Computed properties of Ca4Ir (I41/amd)

The starting structure is a calculated one, made by putting other elements into a structure from the Materials Project or the Crystallography Open Database and relaxing it with the learned potential PET-OMat.

r2SCAN: meta-GGA DFT (our DFT code), gave the structure
HSE06: hybrid DFT (our DFT code), at the r2SCAN geometry
PBEsol: plane-wave DFT (our DFT code), relaxed for itself

Computing times, on virtual CPUs of a shared AMD EPYC server
Method | k-points | One run
r2SCAN (our DFT code) | 5×5×5 | 58 s on 1 CPU
r2SCAN (VASP) | 5×5×5 | not given
PBEsol (our DFT code) | 5×5×5 | 29 s on 1 CPU
r2SCAN+SOC (our DFT code) | 5×5×5 | 3.2 min on 2 CPUs
HSE06 (our DFT code) | 5×5×5 | 74 s on 8 CPUs
One run is the wall time to compute the 10-atom cell from scratch, at fixed geometry with those k-points, plus any analysis of its bands, orbitals and charges, which differs between methods.

HSE06 tends to make a metal's bands too wide and its moments too large, so a GGA is often nearer to measurement. The density of states is a broadened average over interpolated bands, and can be 20% or more from the value at the Fermi level itself.

The crystal is tetragonal (I41/amd). Its primitive cell in JSON:
{"lattice_angstrom": [[-4.5225, 4.5225, 4.1047], [4.5225, -4.5225, 4.1047], [4.5225, 4.5225, -4.1047]], "species": ["Ca", "Ca", "Ca", "Ca", "Ca", "Ca", "Ca", "Ca", "Ir", "Ir"], "fractional": [[0.1195, 0.3162, 0.8032], [0.6305, 0.9338, 0.6968], [0.0662, 0.763, 0.6968], [0.6838, 0.487, 0.8032], [0.513, 0.3162, 0.1968], [0.237, 0.9338, 0.3032], [0.0662, 0.3695, 0.3032], [0.6838, 0.8805, 0.1968], [0.75, 0.25, 0.5], [0.0, 0.0, 0.0]]}

Property | r2SCAN | HSE06 | PBEsol
Formation energy (eV/atom) | −0.275 | n/a | −0.227
Volume per atom (Å³) | 33.58 | n/a | 32.31
Bulk modulus (GPa) | n/a | n/a | 30
Density of states within 0.4 eV of E_F (states/eV per atom) | 0.55 | 0.47 | 0.59
Shear modulus (GPa) | n/a | n/a | 18

It has no band gap in r2SCAN. It has none in HSE06 either.

At 0 K, PBEsol finds no imaginary vibration at the zone centre.